Relaxed structures: ScAgZnAl

In ScAgZnAl, every Ag atom was replaced by Li, Au or Hg. Each began in the structure of ScAgZnAl, and the atoms and the lattice relaxed within its symmetry.

ScAgZnAl (F-43m), relaxed in PBEsol+SOC (our DFT code):
{"group": "F-43m", "cell": {"a": 6.424}, "sites": [["Ag", "4c", 0.25, 0.25, 0.25], ["Al", "4b", 0, 0, 0.5], ["Sc", "4a", 0, 0, 0], ["Zn", "4d", 0.25, 0.25, 0.75]]}

ScAgZnAl (F-43m), relaxed in TM (VASP):
{"group": "F-43m", "cell": {"a": 6.438}, "sites": [["Ag", "4d", 0.25, 0.25, 0.75], ["Al", "4b", 0, 0, 0.5], ["Sc", "4a", 0, 0, 0], ["Zn", "4c", 0.25, 0.25, 0.25]]}

ScAgZnAl (F-43m), relaxed in rSCAN (GPAW):
{"group": "F-43m", "cell": {"a": 6.469}, "sites": [["Ag", "4d", 0.25, 0.25, 0.75], ["Al", "4b", 0, 0, 0.5], ["Sc", "4a", 0, 0, 0], ["Zn", "4c", 0.25, 0.25, 0.25]]}

ScLiZnAl (F-43m), relaxed in PBEsol+SOC (our DFT code):
{"group": "F-43m", "cell": {"a": 6.312}, "sites": [["Al", "4b", 0, 0, 0.5], ["Li", "4c", 0.25, 0.25, 0.25], ["Sc", "4a", 0, 0, 0], ["Zn", "4d", 0.25, 0.25, 0.75]]}

ScLiZnAl (F-43m), relaxed in rSCAN (GPAW):
{"group": "F-43m", "cell": {"a": 6.351}, "sites": [["Al", "4b", 0, 0, 0.5], ["Li", "4d", 0.25, 0.25, 0.75], ["Sc", "4a", 0, 0, 0], ["Zn", "4c", 0.25, 0.25, 0.25]]}

ScAuZnAl (F-43m), relaxed in PBEsol+SOC (our DFT code):
{"group": "F-43m", "cell": {"a": 6.414}, "sites": [["Al", "4b", 0, 0, 0.5], ["Au", "4d", 0.25, 0.25, 0.75], ["Sc", "4a", 0, 0, 0], ["Zn", "4c", 0.25, 0.25, 0.25]]}

ScAuZnAl (F-43m), relaxed in TM (VASP):
{"group": "F-43m", "cell": {"a": 6.432}, "sites": [["Al", "4b", 0, 0, 0.5], ["Au", "4d", 0.25, 0.25, 0.75], ["Sc", "4a", 0, 0, 0], ["Zn", "4c", 0.25, 0.25, 0.25]]}

ScAuZnAl (F-43m), relaxed in rSCAN (GPAW):
{"group": "F-43m", "cell": {"a": 6.465}, "sites": [["Al", "4b", 0, 0, 0.5], ["Au", "4c", 0.25, 0.25, 0.25], ["Sc", "4a", 0, 0, 0], ["Zn", "4d", 0.25, 0.25, 0.75]]}

ScHgZnAl (F-43m), relaxed in PBEsol (GPAW):
{"group": "F-43m", "cell": {"a": 6.589}, "sites": [["Al", "4b", 0, 0, 0.5], ["Hg", "4d", 0.25, 0.25, 0.75], ["Sc", "4a", 0, 0, 0], ["Zn", "4c", 0.25, 0.25, 0.25]]}

ScHgZnAl (F-43m), relaxed in PBEsol+SOC (our DFT code):
{"group": "F-43m", "cell": {"a": 6.568}, "sites": [["Al", "4b", 0, 0, 0.5], ["Hg", "4c", 0.25, 0.25, 0.25], ["Sc", "4a", 0, 0, 0], ["Zn", "4d", 0.25, 0.25, 0.75]]}

ScHgZnAl (F-43m), relaxed in TM (VASP):
{"group": "F-43m", "cell": {"a": 6.592}, "sites": [["Al", "4b", 0, 0, 0.5], ["Hg", "4c", 0.25, 0.25, 0.25], ["Sc", "4a", 0, 0, 0], ["Zn", "4d", 0.25, 0.25, 0.75]]}

ScHgZnAl (F-43m), relaxed in rSCAN (GPAW):
{"group": "F-43m", "cell": {"a": 6.635}, "sites": [["Al", "4b", 0, 0, 0.5], ["Hg", "4d", 0.25, 0.25, 0.75], ["Sc", "4a", 0, 0, 0], ["Zn", "4c", 0.25, 0.25, 0.25]]}

ScHgZnAl (F-43m), relaxed in HSE06 (our DFT code):
{"group": "F-43m", "cell": {"a": 6.655}, "sites": [["Al", "4b", 0, 0, 0.5], ["Hg", "4c", 0.25, 0.25, 0.25], ["Sc", "4a", 0, 0, 0], ["Zn", "4d", 0.25, 0.25, 0.75]]}

ScHgZnAl (F-43m), relaxed in LDA (CP2K):
{"group": "F-43m", "cell": {"a": 6.507}, "sites": [["Al", "4b", 0, 0, 0.5], ["Hg", "4d", 0.25, 0.25, 0.75], ["Sc", "4a", 0, 0, 0], ["Zn", "4c", 0.25, 0.25, 0.25]]}

ScHgZnAl (F-43m), held on the lattice of ScAgZnAl, relaxed in r2SCAN (our DFT code):
{"group": "F-43m", "cell": {"a": 6.466}, "sites": [["Al", "4b", 0, 0, 0.5], ["Hg", "4d", 0.25, 0.25, 0.75], ["Sc", "4a", 0, 0, 0], ["Zn", "4c", 0.25, 0.25, 0.25]]}

ScHgZnAl (F-43m), held on the lattice of ScAgZnAl, relaxed in PBEsol (GPAW):
{"group": "F-43m", "cell": {"a": 6.426}, "sites": [["Al", "4b", 0, 0, 0.5], ["Hg", "4c", 0.25, 0.25, 0.25], ["Sc", "4a", 0, 0, 0], ["Zn", "4d", 0.25, 0.25, 0.75]]}

ScHgZnAl (F-43m), held on the lattice of ScAgZnAl, relaxed in PBEsol+SOC (our DFT code):
{"group": "F-43m", "cell": {"a": 6.424}, "sites": [["Al", "4b", 0, 0, 0.5], ["Hg", "4d", 0.25, 0.25, 0.75], ["Sc", "4a", 0, 0, 0], ["Zn", "4c", 0.25, 0.25, 0.25]]}

ScHgZnAl (F-43m), held on the lattice of ScAgZnAl, relaxed in TM (VASP):
{"group": "F-43m", "cell": {"a": 6.438}, "sites": [["Al", "4b", 0, 0, 0.5], ["Hg", "4c", 0.25, 0.25, 0.25], ["Sc", "4a", 0, 0, 0], ["Zn", "4d", 0.25, 0.25, 0.75]]}

ScHgZnAl (F-43m), held on the lattice of ScAgZnAl, relaxed in rSCAN (GPAW):
{"group": "F-43m", "cell": {"a": 6.469}, "sites": [["Al", "4b", 0, 0, 0.5], ["Hg", "4d", 0.25, 0.25, 0.75], ["Sc", "4a", 0, 0, 0], ["Zn", "4c", 0.25, 0.25, 0.25]]}

ScHgZnAl (F-43m), held on the lattice of ScAgZnAl, relaxed in HSE06 (our DFT code):
{"group": "F-43m", "cell": {"a": 6.504}, "sites": [["Al", "4b", 0, 0, 0.5], ["Hg", "4c", 0.25, 0.25, 0.25], ["Sc", "4a", 0, 0, 0], ["Zn", "4d", 0.25, 0.25, 0.75]]}
